Relaxed structures: Rb

One point defect at a time was put into pure Rb: Rb vacancy (site 1 of 8); Rb vacancy (site 2 of 8). The perfect cell has 24 atoms. Its lattice was held, and the atoms relaxed.

A neutral Rb vacancy (site 1 of 8) in Rb (P1), 24-atom cell, relaxed in PBE (VASP):
23
Lattice="4.3108 -4.5274 -10.6794 -4.6308 4.3509 -10.6221 15.9252 7.0966 0.1087" pbc="T T T"
Rb 9.467 3.369 -17.33
Rb 13.575 7.087 -17.16
Rb 13.89 2.884 -14.693
Rb 1.911 -0.233 -14.518
Rb 9.381 7.294 -14.362
Rb 5.678 3.552 -14.205
Rb 6.34 -0.715 -11.881
Rb 18.149 2.664 -11.942
Rb 1.414 4.172 -11.86
Rb 13.654 7.127 -11.913
Rb 9.986 2.856 -11.752
Rb 4.971 7.843 -11.72
Rb 2.083 -0.096 -9.324
Rb 5.741 3.591 -9.267
Rb -2.732 3.994 -9.298
Rb 14.214 3.185 -9.238
Rb 9.412 7.275 -9.209
Rb 6.523 -0.667 -6.819
Rb 1.495 4.327 -6.783
Rb 10.07 3.006 -6.674
Rb 13.764 7.149 -6.514
Rb 5.806 3.623 -4.331
Rb 2.106 -0.11 -4.172

A neutral Rb vacancy (site 1 of 8) in Rb (P1), 24-atom cell, relaxed in PBE+D4 (CP2K):
23
Lattice="4.3076 -4.5005 -10.6226 -4.603 4.3505 -10.5665 15.8066 7.011 0.0834" pbc="T T T"
Rb 9.417 3.357 -17.245
Rb 13.488 7.028 -17.084
Rb 13.812 2.848 -14.645
Rb 1.915 -0.222 -14.434
Rb 9.322 7.244 -14.292
Rb 5.645 3.53 -14.134
Rb 18.04 2.611 -11.91
Rb 13.56 7.062 -11.882
Rb 6.311 -0.731 -11.832
Rb 1.393 4.156 -11.809
Rb 9.939 2.829 -11.708
Rb 4.932 7.808 -11.676
Rb 2.077 -0.093 -9.278
Rb 14.141 3.151 -9.211
Rb 5.707 3.565 -9.229
Rb -2.729 3.975 -9.246
Rb 9.344 7.221 -9.178
Rb 6.487 -0.682 -6.784
Rb 1.475 4.301 -6.751
Rb 10.021 2.97 -6.648
Rb 13.666 7.076 -6.492
Rb 5.769 3.594 -4.324
Rb 2.093 -0.113 -4.164

A neutral Rb vacancy (site 2 of 8) in Rb (P1), 24-atom cell, relaxed in PBE (VASP):
23
Lattice="4.3108 -4.5274 -10.6794 -4.6308 4.3509 -10.6221 15.9252 7.0966 0.1087" pbc="T T T"
Rb 5.753 3.165 -20.002
Rb 13.705 7.192 -17.411
Rb 9.653 3.11 -17.037
Rb 1.678 0.035 -14.554
Rb 13.942 2.966 -14.633
Rb 9.491 7.374 -14.605
Rb 5.225 3.7 -14.415
Rb 6.03 -0.574 -11.969
Rb 18.307 2.851 -11.91
Rb 9.683 3.096 -11.912
Rb 13.456 6.899 -11.883
Rb 5.587 7.925 -11.885
Rb 1.768 0.188 -9.484
Rb -2.102 4.029 -9.467
Rb 5.418 3.756 -9.35
Rb 14.051 2.986 -9.192
Rb 9.555 7.45 -9.163
Rb 6.096 -0.545 -7.072
Rb 9.842 3.227 -6.74
Rb 13.838 7.25 -6.404
Rb 1.649 3.916 -6.187
Rb 2.338 -0.375 -3.903
Rb 5.979 3.186 -3.775

A neutral Rb vacancy (site 2 of 8) in Rb (P1), 24-atom cell, relaxed in PBE+D4 (CP2K):
23
Lattice="4.3076 -4.5005 -10.6226 -4.603 4.3505 -10.5665 15.8066 7.011 0.0834" pbc="T T T"
Rb 5.741 3.159 -19.903
Rb 13.607 7.121 -17.353
Rb 9.613 3.094 -16.95
Rb 13.859 2.925 -14.576
Rb 1.671 0.043 -14.483
Rb 9.429 7.323 -14.548
Rb 5.208 3.686 -14.35
Rb 6.007 -0.573 -11.912
Rb 18.195 2.793 -11.875
Rb 9.63 3.067 -11.861
Rb 13.351 6.823 -11.84
Rb 5.557 7.891 -11.841
Rb 1.762 0.186 -9.437
Rb -2.101 4.017 -9.417
Rb 5.386 3.741 -9.307
Rb 13.965 2.94 -9.161
Rb 9.482 7.391 -9.133
Rb 6.073 -0.545 -7.041
Rb 9.79 3.199 -6.727
Rb 13.726 7.165 -6.385
Rb 1.632 3.894 -6.16
Rb 2.324 -0.388 -3.889
Rb 5.945 3.166 -3.764
